Crystal record: InYAlN3 (Cm)

InYAlN3 was derived from InGaAlN3 (Cm; itself made from InN by substitution) by replacing Ga by Y.

Structure relaxed by PBE in the program VASP. Also run on that structure: the hybrid HSE06@PBE (GPAW) and SCAN (GPAW). Relaxed separately: the machine-learned potential PET-OMAD-S.

Computing times, on virtual CPUs of a shared server
Method | k-points | One run
PBE (VASP) | 7×7×3 | not given
SCAN (GPAW) | 7×7×3 | 13 min on 8 CPUs
HSE06@PBE (GPAW) | 4×4×2 | 7.9 min on 4 CPUs
PET-OMAD-S | n/a | under 1 s on 1 CPU
One run is the wall time to compute the 12-atom cell from scratch, at fixed geometry with those k-points, plus any analysis of its bands, orbitals and charges, which differs between methods.

Property | Method and value
Band gap (eV) | PBE gives 1.26, HSE06@PBE gives 2.24, SCAN gives 1.58
Formation energy (eV/atom) | PBE gives −0.826, PET-OMAD-S gives −0.937
Volume per atom (Å³) | PBE gives 14.66, PET-OMAD-S gives 14.17
Bulk modulus (GPa) | PET-OMAD-S gives 133
Harmonic-mean electron mass (m_e) | PBE gives 0.213
Harmonic-mean hole mass (m_e) | PBE gives 0.57

In PBE the gap is direct; the valence edge is mainly N p.

At 0 K, PET-OMAD-S finds no imaginary vibration in a supercell of 24 atoms.

The crystal is monoclinic (Cm). Its primitive cell in POSCAR format:
InYAlN3
1.0
0 -3.4909 0
6.2908 1.7454 0.231
-1.7715 0 7.9466
N Al Y In
6 2 2 2
Direct
0.1493 0.2986 0.1604
0.3989 0.7978 0.2236
0.4617 0.9234 0.837
0.7712 0.5425 0.922
0.8344 0.6688 0.55
0.1065 0.213 0.5801
0.275 0.55 0.0466
0.8849 0.7698 0.7841
0.9568 0.9136 0.3869
0.2393 0.4785 0.4396
0.5451 0.0902 0.0927
0.6169 0.2338 0.7368

Y has 4 N at 2.19 to 2.35 Å; Al has 4 N at 1.90 to 2.01 Å; In has 4 N at 2.15 to 2.29 Å.